Relaxed structures: Cd

Films of Cd with (10-10) faces were cut to different thicknesses. Each has the bulk's composition, and bare surfaces. The in-plane lattice was held at the bulk's, and all atoms relaxed.

The (10-10) surface of Cd (P63/mmc), 5.1 Å film, relaxed in PBEsol (GPAW):
4
Lattice="2.9262 0 0 0 5.6287 0 0 0 16.3946" pbc="T T F"
Cd 0 1.407 6.831
Cd 1.463 4.222 6.831
Cd 1.463 1.407 9.563
Cd 0 4.222 9.563

The (10-10) surface of Cd (P63/mmc), 7.6 Å film, relaxed in PBEsol (GPAW):
6
Lattice="2.9262 0 0 0 5.6287 0 0 0 18.9406" pbc="T T F"
Cd 0 1.407 6.757
Cd 1.463 4.222 6.755
Cd 1.463 1.407 9.47
Cd 0 4.222 9.47
Cd 0 1.407 12.186
Cd 1.463 4.222 12.184

The (10-10) surface of Cd (P63/mmc), 10.2 Å film, relaxed in PBEsol (GPAW):
8
Lattice="2.9262 0 0 0 5.6287 0 0 0 21.4866" pbc="T T F"
Cd 0 1.407 6.744
Cd 1.463 4.222 6.739
Cd 1.463 1.407 9.429
Cd 0 4.222 9.43
Cd 0 1.407 12.057
Cd 1.463 4.222 12.058
Cd 1.463 1.407 14.747
Cd 0 4.222 14.742

The (10-10) surface of Cd (P63/mmc), 12.7 Å film, relaxed in PBEsol (GPAW):
10
Lattice="2.9262 0 0 0 5.6287 0 0 0 24.0326" pbc="T T F"
Cd 0 1.407 6.729
Cd 1.463 4.222 6.737
Cd 1.463 1.407 9.41
Cd 0 4.222 9.408
Cd 0 1.407 12.019
Cd 1.463 4.222 12.013
Cd 1.463 1.407 14.624
Cd 0 4.222 14.623
Cd 0 1.407 17.296
Cd 1.463 4.222 17.303
